Relaxed structures: GaSb

A uniaxial stress strained GaSb along [111]. Positive strain is tensile. The atoms and the rest of the lattice relaxed, so that the only stress is the imposed one.

GaSb (F-43m), +1% uniaxial strain along [111], relaxed in PBE (GPAW):
{"group": "R3m", "cell": {"a": 4.383, "c": 10.865}, "sites": [["Ga", "3a", 0, 0, 0.0005], ["Sb", "3a", 0, 0, 0.2495]]}

GaSb (F-43m), +2% uniaxial strain along [111], relaxed in PBE (GPAW):
{"group": "R3m", "cell": {"a": 4.376, "c": 10.972}, "sites": [["Ga", "3a", 0, 0, 0.001], ["Sb", "3a", 0, 0, 0.249]]}

GaSb (F-43m), +3% uniaxial strain along [111], relaxed in PBE (GPAW):
{"group": "R3m", "cell": {"a": 4.369, "c": 11.08}, "sites": [["Ga", "3a", 0, 0, 0.9986], ["Sb", "3a", 0, 0, 0.7514]]}

GaSb (F-43m), +3% uniaxial strain along [111], other dimensions held, relaxed in PBE (GPAW):
{"group": "R3m", "cell": {"a": 4.392, "c": 11.08}, "sites": [["Ga", "3a", 0, 0, 0.9988], ["Sb", "3a", 0, 0, 0.7512]]}
